Relaxed structures: HfTiAl2

In HfTiAl2, one Hf atom in 8 was replaced by Na or Zr. All runs used one cell of 32 atoms, in which the atoms and the lattice relaxed.

HfTiAl2 (P4/mmm), relaxed in PBEsol:
{"group": "P4/mmm", "cell": {"a": 4.071, "c": 4.117}, "sites": [["Al", "2e", 0, 0.5, 0.5], ["Hf", "1a", 0, 0, 0], ["Ti", "1c", 0.5, 0.5, 0]]}

HfTiAl2 (P4/mmm), relaxed in HSE06:
{"group": "P4/mmm", "cell": {"a": 4.104, "c": 4.149}, "sites": [["Al", "2e", 0, 0.5, 0.5], ["Hf", "1a", 0, 0, 0], ["Ti", "1c", 0.5, 0.5, 0]]}

Na substituting for Hf in HfTiAl2 (P4/mmm), 1 in 8, relaxed in r2SCAN:
{"group": "I4/mmm", "cell": {"a": 11.623, "c": 8.26}, "sites": [["Al", "16k", 0.1248, 0.3752, 0.25], ["Al", "16m", 0.1265, 0.1265, 0.2521], ["Hf", "2b", 0, 0, 0.5], ["Hf", "4c", 0, 0.5, 0], ["Hf", "8h", 0.2486, 0.2486, 0], ["Na", "2a", 0, 0, 0], ["Ti", "8i", 0, 0.2508, 0], ["Ti", "8j", 0, 0.2481, 0.5]]}

Na substituting for Hf in HfTiAl2 (P4/mmm), 1 in 8, relaxed in PBEsol:
{"group": "I4/mmm", "cell": {"a": 11.559, "c": 8.209}, "sites": [["Al", "16k", 0.1248, 0.3752, 0.25], ["Al", "16m", 0.1263, 0.1263, 0.252], ["Hf", "2b", 0, 0, 0.5], ["Hf", "4c", 0, 0.5, 0], ["Hf", "8h", 0.2487, 0.2487, 0], ["Na", "2a", 0, 0, 0], ["Ti", "8i", 0, 0.2514, 0], ["Ti", "8j", 0, 0.2482, 0.5]]}

Na substituting for Hf in HfTiAl2 (P4/mmm), 1 in 8, relaxed in HSE06:
{"group": "I4/mmm", "cell": {"a": 11.639, "c": 8.285}, "sites": [["Al", "16k", 0.1248, 0.3752, 0.25], ["Al", "16m", 0.1264, 0.1264, 0.2521], ["Hf", "2b", 0, 0, 0.5], ["Hf", "4c", 0, 0.5, 0], ["Hf", "8h", 0.2482, 0.2482, 0], ["Na", "2a", 0, 0, 0], ["Ti", "8i", 0, 0.251, 0], ["Ti", "8j", 0, 0.2478, 0.5]]}

Zr substituting for Hf in HfTiAl2 (P4/mmm), 1 in 8, relaxed in r2SCAN:
{"group": "I4/mmm", "cell": {"a": 11.596, "c": 8.283}, "sites": [["Al", "16k", 0.125, 0.375, 0.25], ["Al", "16m", 0.1255, 0.1255, 0.2508], ["Hf", "2b", 0, 0, 0.5], ["Hf", "4c", 0, 0.5, 0], ["Hf", "8h", 0.2497, 0.2497, 0], ["Ti", "8i", 0, 0.251, 0], ["Ti", "8j", 0, 0.2504, 0.5], ["Zr", "2a", 0, 0, 0]]}

Zr substituting for Hf in HfTiAl2 (P4/mmm), 1 in 8, relaxed in PBEsol:
{"group": "I4/mmm", "cell": {"a": 11.519, "c": 8.241}, "sites": [["Al", "16k", 0.125, 0.375, 0.25], ["Al", "16m", 0.1254, 0.1254, 0.2507], ["Hf", "2b", 0, 0, 0.5], ["Hf", "4c", 0, 0.5, 0], ["Hf", "8h", 0.2497, 0.2497, 0], ["Ti", "8i", 0, 0.2509, 0], ["Ti", "8j", 0, 0.2504, 0.5], ["Zr", "2a", 0, 0, 0]]}

Zr substituting for Hf in HfTiAl2 (P4/mmm), 1 in 8, relaxed in HSE06:
{"group": "I4/mmm", "cell": {"a": 11.615, "c": 8.301}, "sites": [["Al", "16k", 0.125, 0.375, 0.25], ["Al", "16m", 0.1253, 0.1253, 0.2504], ["Hf", "2b", 0, 0, 0.5], ["Hf", "4c", 0, 0.5, 0], ["Hf", "8h", 0.2497, 0.2497, 0], ["Ti", "8i", 0, 0.2509, 0], ["Ti", "8j", 0, 0.2503, 0.5], ["Zr", "2a", 0, 0, 0]]}
